Crystal record: InFe3O6 (R3)

The starting structure is that of Fe2O3 (R-3c), with 1/4 of the Fe replaced by In in one ordered arrangement.

How was it computed?
GPAW relaxed the cell in PBEsol, with GPAW's PBE PAW data sets, plane waves to 800 eV, Gaussian smearing of 0.02 eV. That geometry also served for PW91+U (VASP; U = 5.3 eV on Fe d). A copy was also relaxed with the machine-learned potential PET-OMat-S.

Computing times, on virtual CPUs of a shared server
Method | k-points | One run
PBEsol (GPAW) | 6×6×6 | 2 min on 8 CPUs
PW91+U (VASP) | 6×6×6 | not given
PET-OMat-S | n/a | under 1 s on 1 CPU
One run is the wall time to compute the 10-atom cell from scratch, at fixed geometry with those k-points, plus any analysis of its bands, orbitals and charges, which differs between methods.

In PW91+U, the conduction edge lies off the points of symmetry and was only roughly located, which at times puts the electron mass 10% or more off. Bulk InFe3O6 was computed with one antiparallel order, which can lower its symmetry. At its relaxed geometry under PBEsol, the parallel order ends about 355 meV per magnetic atom higher, and no other order was tried.

Where are the atoms?
{"space_group": "R3 (No. 146, hexagonal axes)", "abc_angstrom": [5.135, 5.135, 13.833], "angles": [90, 90, 120], "sites": [["O", "9b", 0.3464, 0.0236, 0.0805], ["O", "9b", 0.2747, 0.3056, 0.2499], ["Fe", "3a", 0, 0, 0.6468], ["Fe", "3a", 0, 0, 0.1432], ["Fe", "3a", 0, 0, 0.357], ["In", "3a", 0, 0, 0.8615]]}

What does the calculation predict?
Band gap (eV): PBEsol gives 0.45, PW91+U gives 2.39
Formation energy (eV/atom): PBEsol gives −1.312
Spin moment per atom (μB): PBEsol gives 0.50, PW91+U gives 0.50
Volume per atom (Å³): PBEsol gives 10.53, PET-OMat-S gives 11.21
Bulk modulus (GPa): PET-OMat-S gives 172
Harmonic-mean electron mass (m_e): PW91+U gives 2.879

In PBEsol the valence edge is mainly Fe d and O p; the conduction edge is mainly Fe d.

What is known of its stability?
At 0 K, PET-OMat-S finds no imaginary vibration in a supercell of 80 atoms.